Magnetic moments of Cs2Ag3FeO4 (Ibam)

The starting structure is that of Cs2Li3GaO4 (Ibam), with Ga replaced by Fe, and Li replaced by Ag.

Method
VASP relaxed the atoms and the lattice in PBE+U, with PBE PAW potentials (O, Fe_pv, Ag, Cs_sv), a 520 eV cutoff, Gaussian smearing of 0.05 eV, U = 5.3 eV on Fe d and 4×4×4 k-points along the computed cell's own vectors. r2SCAN was run once at that geometry, with no U, from the same starting spins. The spins are collinear and spin–orbit coupling is left out, so no moment has an orbital part. An atom's moment is the part within a sphere round it, so the atoms' moments needn't add up to the cell's. In a test, such moments on V to Ni lay typically 0.2 to 0.4 μB from measured ordered moments. In a test, a search of spin orders like the one below ended with antiparallel spins for three in four known antiferromagnets, and with parallel ones for seven in eight ferromagnets.

Computing times, on virtual CPUs of a shared Intel Xeon server
Method | k-points | Work | Runs | Total CPU time
PBE+U (VASP) | 4×4×4 | 1 cell of 20 atoms, relaxed | 5 | 4.1 h
r2SCAN (VASP) | 4×4×4 | 1 cell of 20 atoms, fixed geometry | 1 | 2.3 h
A total includes any relaxation, mostly from another method's geometry, and further runs for band edges, spin states, other properties or references, whose cells and meshes can differ.

A machine-learned potential finds that the relaxed structure, once disturbed, distorts and gains about 139 meV per atom or more. The PBE+U formation energy is against the pure elements, each relaxed by the same method but with no U on Fe. It includes the fitted corrections of Wang et al. (2021) that the Materials Project uses: −0.687 eV for each O and −2.256 eV for each Fe. In a test on known compounds, such values lay typically 0.05 eV per atom from measured enthalpies, and over 0.18 in one case of ten. It doesn't show whether the crystal is stable against other compounds.

Results
Property | Method and value
Net spin moment of the 20-atom cell | PBE+U gives 0.00 μB, r2SCAN gives 0.00 μB
Formation energy | PBE+U gives −0.935 eV/atom
Volume | PBE+U gives 20.44 Å³ per atom

In PBE+U the state given has antiparallel spins that cancel, and a gap at the computed k-points. Its spins started with sizes of 5 μB on Fe. The crystal was first relaxed from a start with parallel spins, and one other pattern of signs was then tried at that geometry. That lay 3 meV per atom of Fe below the first state, so it was relaxed in its turn and is the one given. The first had parallel spins, with a net moment of 10.00 μB for this cell. So small a difference leaves the true order open. The relaxation kept the symmetry of the atoms and their starting spins. Any distortions of under 0.02 Å were then averaged out.

Structure
The crystal is orthorhombic (Ibam). Its 20-atom cell in fractional coordinates:
a, b, c = 8.959, 8.959, 8.959 Å; α, β, γ = 142.87°, 101.72°, 89.98°
O 0.0599 0.9702 0.7108
O 0.2406 0.5298 0.0897
O 0.7594 0.4702 0.9103
O 0.5599 0.8491 0.0897
O 0.9401 0.0298 0.2892
O 0.7406 0.6509 0.7108
O 0.4401 0.1509 0.9103
O 0.2594 0.3491 0.2892
Fe 0.75 0.75 0
Fe 0.25 0.25 0
Ag 0.4906 0.75 0.7406
Ag 0.9906 0.25 0.7406
Ag 0.0094 0.75 0.2594
Ag 0.25 0.75 0.5
Ag 0.5094 0.25 0.2594
Ag 0.75 0.25 0.5
Cs 0.3788 0.2618 0.6406
Cs 0.6212 0.7382 0.3594
Cs 0.8788 0.2382 0.1171
Cs 0.1212 0.7618 0.8829

Spin moments in μB, in the same order of atoms:
PBE+U: −0.14 −0.14 0.14 0.14 0.14 0.14 −0.14 −0.14 4.14 −4.14 0.01 −0.01 0.01 −0.03 −0.01 0.03 0.00 0.00 0.00 0.00
r2SCAN: −0.19 −0.19 0.19 0.19 0.19 0.19 −0.19 −0.19 3.91 −3.91 0.00 0.00 0.00 −0.03 0.00 0.03 0.00 0.00 0.00 0.00